Relaxed structures: SbCoO3

In SbCoO3 at 6 GPa, every Sb atom was replaced by As, Y or In. Each began in the structure of SbCoO3, and the atoms and the lattice relaxed at 6 GPa within its symmetry.

SbCoO3 (P4mm), at 6 GPa, relaxed in PBEsol (VASP):
{"group": "P4mm", "cell": {"a": 3.618, "c": 3.986}, "sites": [["Co", "1b", 0.5, 0.5, 0.6179], ["O", "1b", 0.5, 0.5, 0.1591], ["O", "2c", 0, 0.5, 0.7071], ["Sb", "1a", 0, 0, 0.0372]]}

AsCoO3 (P4mm), at 6 GPa, relaxed in PBEsol (VASP):
{"group": "P4mm", "cell": {"a": 3.541, "c": 3.942}, "sites": [["As", "1a", 0, 0, 0.011], ["Co", "1b", 0.5, 0.5, 0.6205], ["O", "1b", 0.5, 0.5, 0.1636], ["O", "2c", 0, 0.5, 0.7167]]}

YCoO3 (P4mm), at 6 GPa, relaxed in PBEsol (VASP):
{"group": "P4mm", "cell": {"a": 3.614, "c": 3.81}, "sites": [["Co", "1b", 0.5, 0.5, 0.6232], ["O", "1b", 0.5, 0.5, 0.1478], ["O", "2c", 0, 0.5, 0.6889], ["Y", "1a", 0, 0, 0.0797]]}

InCoO3 (P4mm), at 6 GPa, relaxed in PBEsol (VASP):
{"group": "P4mm", "cell": {"a": 3.587, "c": 4.002}, "sites": [["Co", "1b", 0.5, 0.5, 0.6165], ["In", "1a", 0, 0, 0.0382], ["O", "1b", 0.5, 0.5, 0.1698], ["O", "2c", 0, 0.5, 0.702]]}
